Relaxed structures: Ba2CoPtN

In Ba2CoPtN at 4 GPa, every Co atom was replaced by Mn or Fe. Each began in the structure of Ba2CoPtN, and the atoms and the lattice relaxed at 4 GPa within its symmetry.

Ba2CoPtN (P4/mmm), at 4 GPa, spin-polarized, relaxed in r2SCAN:
{"group": "P4/mmm", "cell": {"a": 5.565, "c": 3.519}, "sites": [["Ba", "2e", 0, 0.5, 0.5], ["Co", "1a", 0, 0, 0], ["N", "1b", 0, 0, 0.5], ["Pt", "1c", 0.5, 0.5, 0]]}

Ba2CoPtN (P4/mmm), at 4 GPa, spin-polarized, relaxed in r2SCAN+rVV10:
{"group": "P4/mmm", "cell": {"a": 5.532, "c": 3.506}, "sites": [["Ba", "2e", 0, 0.5, 0.5], ["Co", "1a", 0, 0, 0], ["N", "1b", 0, 0, 0.5], ["Pt", "1c", 0.5, 0.5, 0]]}

Ba2MnPtN (P4/mmm), at 4 GPa, spin-polarized, relaxed in r2SCAN:
{"group": "P4/mmm", "cell": {"a": 5.53, "c": 3.757}, "sites": [["Ba", "2e", 0, 0.5, 0.5], ["Mn", "1a", 0, 0, 0], ["N", "1b", 0, 0, 0.5], ["Pt", "1c", 0.5, 0.5, 0]]}

Ba2MnPtN (P4/mmm), at 4 GPa, spin-polarized, relaxed in PBEsol:
{"group": "P4/mmm", "cell": {"a": 5.448, "c": 3.665}, "sites": [["Ba", "2e", 0, 0.5, 0.5], ["Mn", "1a", 0, 0, 0], ["N", "1b", 0, 0, 0.5], ["Pt", "1c", 0.5, 0.5, 0]]}

Ba2MnPtN (P4/mmm), at 4 GPa, spin-polarized, relaxed in r2SCAN+rVV10:
{"group": "P4/mmm", "cell": {"a": 5.494, "c": 3.744}, "sites": [["Ba", "2e", 0, 0.5, 0.5], ["Mn", "1a", 0, 0, 0], ["N", "1b", 0, 0, 0.5], ["Pt", "1c", 0.5, 0.5, 0]]}

Ba2MnPtN (P4/mmm), at 4 GPa, spin-polarized, relaxed in HSE06:
{"group": "P4/mmm", "cell": {"a": 5.531, "c": 3.789}, "sites": [["Ba", "2e", 0, 0.5, 0.5], ["Mn", "1a", 0, 0, 0], ["N", "1b", 0, 0, 0.5], ["Pt", "1c", 0.5, 0.5, 0]]}

Ba2FePtN (P4/mmm), at 4 GPa, spin-polarized, relaxed in r2SCAN:
{"group": "P4/mmm", "cell": {"a": 5.568, "c": 3.628}, "sites": [["Ba", "2e", 0, 0.5, 0.5], ["Fe", "1a", 0, 0, 0], ["N", "1b", 0, 0, 0.5], ["Pt", "1c", 0.5, 0.5, 0]]}

Ba2FePtN (P4/mmm), at 4 GPa, spin-polarized, relaxed in PBEsol:
{"group": "P4/mmm", "cell": {"a": 5.472, "c": 3.546}, "sites": [["Ba", "2e", 0, 0.5, 0.5], ["Fe", "1a", 0, 0, 0], ["N", "1b", 0, 0, 0.5], ["Pt", "1c", 0.5, 0.5, 0]]}

Ba2FePtN (P4/mmm), at 4 GPa, spin-polarized, relaxed in r2SCAN+rVV10:
{"group": "P4/mmm", "cell": {"a": 5.533, "c": 3.615}, "sites": [["Ba", "2e", 0, 0.5, 0.5], ["Fe", "1a", 0, 0, 0], ["N", "1b", 0, 0, 0.5], ["Pt", "1c", 0.5, 0.5, 0]]}

Ba2FePtN (P4/mmm), at 4 GPa, spin-polarized, relaxed in HSE06:
{"group": "P4/mmm", "cell": {"a": 5.558, "c": 3.671}, "sites": [["Ba", "2e", 0, 0.5, 0.5], ["Fe", "1a", 0, 0, 0], ["N", "1b", 0, 0, 0.5], ["Pt", "1c", 0.5, 0.5, 0]]}
